Relaxed structures: Mg16O15N

A second N atom was put on O sites at different distances from the first, in N-doped MgO. All runs used one cell of 32 atoms, in which the atoms and the lattice relaxed.

Mg16O15N (Im-3m), spin-polarized, relaxed in r2SCAN (VASP):
{"group": "Im-3m", "cell": {"a": 8.419}, "sites": [["Mg", "8c", 0.25, 0.25, 0.25], ["Mg", "12d", 0, 0.25, 0.5], ["Mg", "12e", 0, 0, 0.2522], ["N", "2a", 0, 0, 0], ["O", "6b", 0, 0, 0.5], ["O", "24h", 0, 0.2512, 0.2512]]}

Mg8O7N (Fmmm), close pair, spin-polarized, relaxed in r2SCAN (VASP):
{"group": "Fmmm", "cell": {"a": 8.473, "b": 11.832, "c": 12.006}, "sites": [["Mg", "8i", 0, 0, 0.1306], ["Mg", "8i", 0, 0, 0.375], ["Mg", "16k", 0.25, 0.1249, 0.25], ["Mg", "16m", 0, 0.2494, 0.1269], ["Mg", "16o", 0.2459, 0.1243, 0.5], ["N", "8h", 0, 0.1208, 0], ["O", "8h", 0, 0.1257, 0.5], ["O", "16j", 0.25, 0.25, 0.1251], ["O", "16m", 0, 0.1254, 0.2524], ["O", "16n", 0.2464, 0, 0.3735]]}

Mg8O7N (P4/mmm), far pair, spin-polarized, relaxed in r2SCAN (VASP):
{"group": "P4/mmm", "cell": {"a": 5.968, "c": 4.228}, "sites": [["Mg", "1a", 0, 0, 0], ["Mg", "1c", 0.5, 0.5, 0], ["Mg", "2f", 0, 0.5, 0], ["Mg", "4k", 0.2465, 0.2465, 0.5], ["N", "1d", 0.5, 0.5, 0.5], ["O", "1b", 0, 0, 0.5], ["O", "2e", 0, 0.5, 0.5], ["O", "4j", 0.2466, 0.2466, 0]]}

Mg8O7N (P4/mmm), far pair, spin-polarized, relaxed in PBEsol (VASP):
{"group": "P4/mmm", "cell": {"a": 5.986, "c": 4.242}, "sites": [["Mg", "1a", 0, 0, 0], ["Mg", "1c", 0.5, 0.5, 0], ["Mg", "2f", 0, 0.5, 0], ["Mg", "4k", 0.2472, 0.2472, 0.5], ["N", "1d", 0.5, 0.5, 0.5], ["O", "1b", 0, 0, 0.5], ["O", "2e", 0, 0.5, 0.5], ["O", "4j", 0.2468, 0.2468, 0]]}
